Relaxed structures: ZnGeN2

In ZnGeN2 at 10 GPa, every Ge atom was replaced by Si or Sn. Each began in the structure of ZnGeN2, and the atoms and the lattice relaxed at 10 GPa within its symmetry.

ZnGeN2 (R3m), at 10 GPa, relaxed in PBEsol (VASP):
{"group": "R3m", "cell": {"a": 3.126, "c": 15.482}, "sites": [["Ge", "3a", 0, 0, 0.5061], ["N", "3a", 0, 0, 0.1274], ["N", "3a", 0, 0, 0.6198], ["Zn", "3a", 0, 0, 0.9967]]}

ZnSiN2 (R3m), at 10 GPa, relaxed in PBEsol (VASP):
{"group": "R3m", "cell": {"a": 3.008, "c": 15.26}, "sites": [["N", "3a", 0, 0, 0.1318], ["N", "3a", 0, 0, 0.6136], ["Si", "3a", 0, 0, 0.5062], ["Zn", "3a", 0, 0, 0.9985]]}

ZnSnN2 (R3m), at 10 GPa, relaxed in PBEsol (VASP):
{"group": "R3m", "cell": {"a": 3.32, "c": 15.991}, "sites": [["N", "3a", 0, 0, 0.3705], ["N", "3a", 0, 0, 0.8786], ["Sn", "3a", 0, 0, 0.4953], ["Zn", "3a", 0, 0, 0.0055]]}
